TmFe4B (P6/mmm)

The starting structure is Materials Project mp-1102205.

VASP relaxed the atoms and the lattice in PBE, with PBE PAW potentials (B, Fe_pv, Tm_3), a 520 eV cutoff, Gaussian smearing of 0.1 eV and 6×6×4 k-points along the computed cell's own vectors. The spins are collinear and spin–orbit coupling is left out, so no moment has an orbital part. An atom's moment is the part within a sphere round it, so the atoms' moments needn't add up to the cell's. In a test, such moments on V to Ni lay typically 0.2 to 0.4 μB from measured ordered moments. In a test, a search of spin orders like the one below ended with antiparallel spins for three in four known antiferromagnets, and with parallel ones for seven in eight ferromagnets.

Computing times, on virtual CPUs of a shared server
Method | k-points | Work | Runs | Total CPU time
PBE (VASP) | 6×6×4 | 1 cell of 12 atoms, relaxed | 7 | 9.2 h
A total includes any relaxation, mostly from another method's geometry, and further runs for band edges, spin states, other properties or references, whose cells and meshes can differ.

The 4f electrons of Tm are frozen in the core, as in Tm³⁺, so no computed moment includes theirs. By Hund's rules the free ion has 7 μB, from spin and orbit together, and a crystal's field can lower that. The PBE formation energy is against the pure elements, each relaxed by the same method, and has no fitted corrections. In a test on known compounds, such values lay typically 0.05 eV per atom from measured enthalpies, and over 0.18 in one case of ten. It doesn't show whether the crystal is stable against other compounds.

The crystal is hexagonal (P6/mmm). Its 12-atom cell in POSCAR format:
TmFe4B
1.0
5.0229 0 0
-2.5114 4.35 0
0 0 7.0156
B Fe Tm
2 8 2
Direct
0.6667 0.3333 0.5
0.3333 0.6667 0.5
0.6667 0.3333 0
0.3333 0.6667 0
0.5 0.5 0.7138
0.5 0 0.7138
0 0.5 0.7138
0.5 0.5 0.2862
0.5 0 0.2862
0 0.5 0.2862
0 0 0
0 0 0.5

Spin moments in μB, without the 4f electrons of Tm, in the same order of atoms:
PBE: −0.12 −0.12 2.47 2.47 1.93 1.93 1.93 1.93 1.93 1.93 −0.39 −0.38

Property | Method and value
Net spin moment of the 12-atom cell, without the 4f electrons of Tm | PBE gives 15.29 μB
Formation energy | PBE gives −0.258 eV/atom
Volume | PBE gives 12.77 Å³ per atom

In PBE the state given has antiparallel spins that don't cancel, and no gap or one of under 0.1 eV. Its spins started with sizes of 3 μB on Fe. The crystal was first relaxed from a start with parallel spins, and two other patterns of signs were then tried at that geometry. The first state is the one given. The nearest other had antiparallel spins that cancel, and lay 21 meV per atom of Fe above it. An order that wasn't tried may lie lower. The relaxation kept the symmetry of the atoms and their starting spins. Any distortions of under 0.02 Å were then averaged out.